Relaxed structures: AgCuAlInTe4

In AgCuAlInTe4, every Te atom was replaced by S or Se. Each began in the structure of AgCuAlInTe4, and the atoms and the lattice relaxed within its symmetry.

AgCuAlInTe4 (I-4), relaxed in PBEsol+U (VASP):
{"group": "I-4", "cell": {"a": 6.192, "c": 12.414}, "sites": [["Ag", "2a", 0, 0, 0], ["Al", "2c", 0, 0.5, 0.25], ["Cu", "2b", 0, 0, 0.5], ["In", "2d", 0, 0.5, 0.75], ["Te", "8g", 0.225, 0.7497, 0.3815]]}

AgCuAlInTe4 (I-4), relaxed in HSE03 (VASP):
{"group": "I-4", "cell": {"a": 6.235, "c": 12.645}, "sites": [["Ag", "2a", 0, 0, 0], ["Al", "2c", 0, 0.5, 0.25], ["Cu", "2b", 0, 0, 0.5], ["In", "2d", 0, 0.5, 0.75], ["Te", "8g", 0.2246, 0.7492, 0.3781]]}

AgCuAlInS4 (I-4), relaxed in r2SCAN (VASP):
{"group": "I-4", "cell": {"a": 5.501, "c": 11.167}, "sites": [["Ag", "2a", 0, 0, 0], ["Al", "2c", 0, 0.5, 0.25], ["Cu", "2b", 0, 0, 0.5], ["In", "2d", 0, 0.5, 0.75], ["S", "8g", 0.2143, 0.7499, 0.3726]]}

AgCuAlInS4 (I-4), relaxed in PBEsol (GPAW):
{"group": "I-4", "cell": {"a": 5.48, "c": 11.048}, "sites": [["Ag", "2a", 0, 0, 0], ["Al", "2c", 0, 0.5, 0.25], ["Cu", "2b", 0, 0, 0.5], ["In", "2d", 0, 0.5, 0.75], ["S", "8g", 0.2167, 0.7499, 0.375]]}

AgCuAlInS4 (I-4), relaxed in HSE03 (VASP):
{"group": "I-4", "cell": {"a": 5.491, "c": 11.334}, "sites": [["Ag", "2a", 0, 0, 0], ["Al", "2c", 0, 0.5, 0.25], ["Cu", "2b", 0, 0, 0.5], ["In", "2d", 0, 0.5, 0.75], ["S", "8g", 0.2164, 0.7489, 0.3707]]}

AgCuAlInS4 (I-4), relaxed in HSE06 (VASP):
{"group": "I-4", "cell": {"a": 5.494, "c": 11.352}, "sites": [["Ag", "2a", 0, 0, 0], ["Al", "2c", 0, 0.5, 0.25], ["Cu", "2b", 0, 0, 0.5], ["In", "2d", 0, 0.5, 0.75], ["S", "8g", 0.2167, 0.7489, 0.3705]]}

AgCuAlInSe4 (I-4), relaxed in PBEsol (GPAW):
{"group": "I-4", "cell": {"a": 5.761, "c": 11.615}, "sites": [["Ag", "2a", 0, 0, 0], ["Al", "2c", 0, 0.5, 0.25], ["Cu", "2b", 0, 0, 0.5], ["In", "2d", 0, 0.5, 0.75], ["Se", "8g", 0.2199, 0.7497, 0.3774]]}

AgCuAlInSe4 (I-4), relaxed in PBEsol+U (VASP):
{"group": "I-4", "cell": {"a": 5.749, "c": 11.652}, "sites": [["Ag", "2a", 0, 0, 0], ["Al", "2c", 0, 0.5, 0.25], ["Cu", "2b", 0, 0, 0.5], ["In", "2d", 0, 0.5, 0.75], ["Se", "8g", 0.2196, 0.7493, 0.3771]]}

AgCuAlInSe4 (I-4), relaxed in HSE03 (VASP):
{"group": "I-4", "cell": {"a": 5.776, "c": 11.925}, "sites": [["Ag", "2a", 0, 0, 0], ["Al", "2c", 0, 0.5, 0.25], ["Cu", "2b", 0, 0, 0.5], ["In", "2d", 0, 0.5, 0.75], ["Se", "8g", 0.2196, 0.7487, 0.373]]}

AgCuAlInSe4 (I-4), relaxed in HSE06 (VASP):
{"group": "I-4", "cell": {"a": 5.768, "c": 11.918}, "sites": [["Ag", "2a", 0, 0, 0], ["Al", "2c", 0, 0.5, 0.25], ["Cu", "2b", 0, 0, 0.5], ["In", "2d", 0, 0.5, 0.75], ["Se", "8g", 0.2198, 0.7488, 0.3729]]}
